Monoclinic WMo3Se3Te5 from first principles

The starting structure is that of MoTe2 (P2_1/m), with 3/8 of the Te replaced by Se and 1/4 of the Mo replaced by W in one ordered arrangement.

How was it computed?
Structure relaxed by r2SCAN+D3(BJ) in the program VASP. Also run on that structure: PBE (GPAW). Relaxed separately: PBE+D3(BJ) (VASP).

Computing times, on virtual CPUs of a shared server
Method | k-points | One run
r2SCAN+D3(BJ) (VASP) | 5×9×3 | not given
r2SCAN+D3(BJ) (GPAW) | 5×9×3 | 6.5 min on 8 CPUs
PBE+D3(BJ) (VASP) | 5×9×3 | not given
PBE (GPAW) | 5×9×3 | 5.8 min on 4 CPUs
r2SCAN (VASP) | 5×9×3 | not given
One run is the wall time to compute the 12-atom cell from scratch, at fixed geometry with those k-points, plus any analysis of its bands, orbitals and charges, which differs between methods.

The density of states is a broadened average over interpolated bands, and can be 20% or more from the value at the Fermi level itself.

Where are the atoms?
The crystal is monoclinic (Pm). Its primitive cell in extended XYZ format, in Å:
12
Lattice="6.0882 0 0.0167 0 3.415 0 -0.1493 0 13.7628" pbc="T T T"
Se 3.403 1.708 12.403
Se 0.376 1.708 8.259
Se 5.508 0 5.642
Mo 1.018 1.708 13.551
Mo 4.836 0 13.75
Mo 4.104 1.708 7.046
Te 2.618 0 1.432
Te 0.368 0 11.562
Te 5.636 1.708 1.969
Te 3.407 0 9.033
Te 2.449 1.708 4.904
W 1.761 0 6.887

What does the calculation predict?
Method | Formation energy (eV/atom) | Volume per atom (Å³) | Density of states within 0.4 eV of E_F (states/eV per atom)
r2SCAN+D3(BJ) | −0.351 | 23.85 | 0.25
PBE+D3(BJ) | −0.300 | 22.67 | 0.32
PBE | n/a | n/a | 0.31

It has no band gap in r2SCAN+D3(BJ), and the states at the Fermi level are mainly Mo d and Te p.